Crystal record: CsMnVF6 (P312)

This crystal was modelled from KMnVF6 (P312) by replacing K by Cs.

VASP relaxed the cell in r2SCAN, with PBE PAW potentials (F, V_sv, Mn_pv, Cs_sv), a 520 eV cutoff, Gaussian smearing of 0.02 eV. A copy was also relaxed with PBEsol (GPAW) and the machine-learned potential MACE-MPA-0.

Computing times, on virtual CPUs of a shared Intel Xeon server
Method | k-points | One run
r2SCAN (VASP) | 5×5×5 | not given
r2SCAN (GPAW) | 5×5×5 | 3.6 min on 8 CPUs
PBEsol (GPAW) | 5×5×5 | 1.9 min on 4 CPUs
HSE06 (VASP) | 3×3×3 | not given
MACE-MPA-0 | n/a | under 1 s on 1 CPU
One run is the wall time to compute the 9-atom cell from scratch, at fixed geometry with those k-points, plus any analysis of its bands, orbitals and charges, which differs between methods.

r2SCAN often misses the gap of magnetic compounds like this one. The formation energy's elemental references include antiferromagnetic fcc Mn. Bulk CsMnVF6 was computed with parallel spins. At its relaxed geometry under PBEsol, one antiparallel start ends about 15 meV per magnetic atom higher, and no other order was tried. A review of the runs doubts the band gap and formation energy from r2SCAN (VASP), as the run may have ended in a false, metastable or unconverged electronic or spin state.

data_CsMnVF6
_symmetry_space_group_name_H-M 'P312'
_symmetry_Int_Tables_number 149
_cell_length_a 5.516
_cell_length_b 5.516
_cell_length_c 6.379
_cell_angle_alpha 90
_cell_angle_beta 90
_cell_angle_gamma 120
loop_
_atom_site_label
_atom_site_fract_x
_atom_site_fract_y
_atom_site_fract_z
F1 0.6267 0.0216 0.3288
Cs1 0 0 0
V1 0.6667 0.3333 0.5
Mn1 0.3333 0.6667 0.5

Formation energy (eV/atom): r2SCAN gives −3.109, PBEsol gives −2.621
Spin moment per atom (μB): r2SCAN gives 0.78, PBEsol gives 0.78
Volume per atom (Å³): r2SCAN gives 18.68, PBEsol gives 18.52, MACE-MPA-0 gives 21.15
Bulk modulus (GPa): MACE-MPA-0 gives 17

It has no band gap in r2SCAN. TASK in the program GPAW has no result, as it didn't converge within the allowed steps. mBJ in the program VASP has no result, as it failed a test of convergence.

A sample of this composition has been made, with a cell that fits Fd-3m (Dahlke et al., 2006).

At 0 K, MACE-MPA-0 finds no imaginary vibration in a supercell of 72 atoms.